Magnetic moments of GeCr3MnO7 (P63)

The starting structure is that of Mn4SiO7 (P63), with the Mn on one of its sites replaced by Cr, and Si replaced by Ge.

VASP relaxed the atoms and the lattice in PBE+U, with PBE PAW potentials (O, Cr_pv, Mn_pv, Ge_d), a 520 eV cutoff, Gaussian smearing of 0.05 eV, U = 3.7 eV on Cr d, U = 3.9 eV on Mn d and 3×3×5 k-points along the computed cell's own vectors. r2SCAN was run once at that geometry, with no U, from the same starting spins. Its potential for Cr has the 3p shell in the core. The spins are collinear and spin–orbit coupling is left out, so no moment has an orbital part. An atom's moment is the part within a sphere round it, so the atoms' moments needn't add up to the cell's. In a test, such moments on V to Ni lay typically 0.2 to 0.4 μB from measured ordered moments. In a test, a search of spin orders like the one below ended with antiparallel spins for three in four known antiferromagnets, and with parallel ones for seven in eight ferromagnets.

Computing times, on virtual CPUs of a shared server
Method | k-points | Work | Runs | Total CPU time
PBE+U (VASP) | 3×3×5 | 1 cell of 24 atoms, relaxed | 8 | 3.8 h
r2SCAN (VASP) | 3×3×5 | 1 cell of 24 atoms, fixed geometry | 1 | 52 min
A total includes any relaxation, mostly from another method's geometry, and further runs for band edges, spin states, other properties or references, whose cells and meshes can differ.

A machine-learned potential finds that the relaxed structure, once disturbed, distorts and gains about 7 meV per atom or more. In a metal, r2SCAN tends to overstate moments. The PBE+U formation energy is against the pure elements, each relaxed by the same method but with no U on Cr or Mn. It includes the fitted corrections of Wang et al. (2021) that the Materials Project uses: −0.687 eV for each O, −1.999 eV for each Cr and −1.668 eV for each Mn. In a test on known compounds, such values lay typically 0.05 eV per atom from measured enthalpies, and over 0.18 in one case of ten. It doesn't show whether the crystal is stable against other compounds.

The crystal is hexagonal (P63). Its 24-atom cell in JSON:
{"lattice_angstrom": [[7.9046, 0.0, 0.0], [-3.9523, 6.8456, 0.0], [0.0, 0.0, 4.9884]], "species": ["O", "O", "O", "O", "O", "O", "O", "O", "O", "O", "O", "O", "O", "O", "Cr", "Cr", "Cr", "Cr", "Cr", "Cr", "Mn", "Mn", "Ge", "Ge"], "fractional": [[0.6667, 0.3333, 0.1854], [0.3333, 0.6667, 0.6854], [0.1816, 0.9334, 0.7498], [0.9334, 0.7518, 0.2498], [0.2482, 0.1816, 0.2498], [0.7518, 0.8184, 0.7498], [0.0666, 0.2482, 0.7498], [0.8184, 0.0666, 0.2498], [0.3829, 0.8863, 0.218], [0.8863, 0.5033, 0.718], [0.4967, 0.3829, 0.718], [0.5033, 0.6171, 0.218], [0.6171, 0.1137, 0.718], [0.1137, 0.4967, 0.218], [0.7158, 0.597, 0.987], [0.403, 0.1188, 0.987], [0.8812, 0.2842, 0.987], [0.1188, 0.7158, 0.487], [0.597, 0.8812, 0.487], [0.2842, 0.403, 0.487], [0.0, 0.0, 0.5011], [0.0, 0.0, 0.0011], [0.3333, 0.6667, 0.0414], [0.6667, 0.3333, 0.5414]]}

Spin moments in μB, in the same order of atoms:
PBE+U: −0.04 0.04 0.00 0.00 0.00 0.00 0.00 0.00 0.00 0.00 0.00 0.00 0.00 0.00 3.25 3.25 3.25 −3.25 −3.25 −3.25 4.45 −4.45 0.00 0.00
r2SCAN: −0.02 0.02 0.00 0.00 0.00 0.00 0.00 0.00 0.00 0.00 0.00 0.00 0.00 0.00 3.18 3.18 3.18 −3.18 −3.18 −3.18 4.26 −4.26 0.00 0.00

Property | Method and value
Net spin moment of the 24-atom cell | PBE+U gives 0.00 μB, r2SCAN gives 0.00 μB
Formation energy | PBE+U gives −1.997 eV/atom
Volume | PBE+U gives 11.25 Å³ per atom

In PBE+U the state given has antiparallel spins that cancel, and no gap or one of under 0.1 eV. Its spins started with sizes of 4 μB on Cr and 5 μB on Mn. The crystal was first relaxed from a start with parallel spins, and two other patterns of signs were then tried at that geometry. The lower lay 36 meV per atom of Cr or Mn below the first state, so it was relaxed in its turn and is the one given. The first had parallel spins, with a net moment of 30.00 μB for this cell. An order that wasn't tried may lie lower. The relaxation kept the symmetry of the atoms and their starting spins. Any distortions of under 0.02 Å were then averaged out.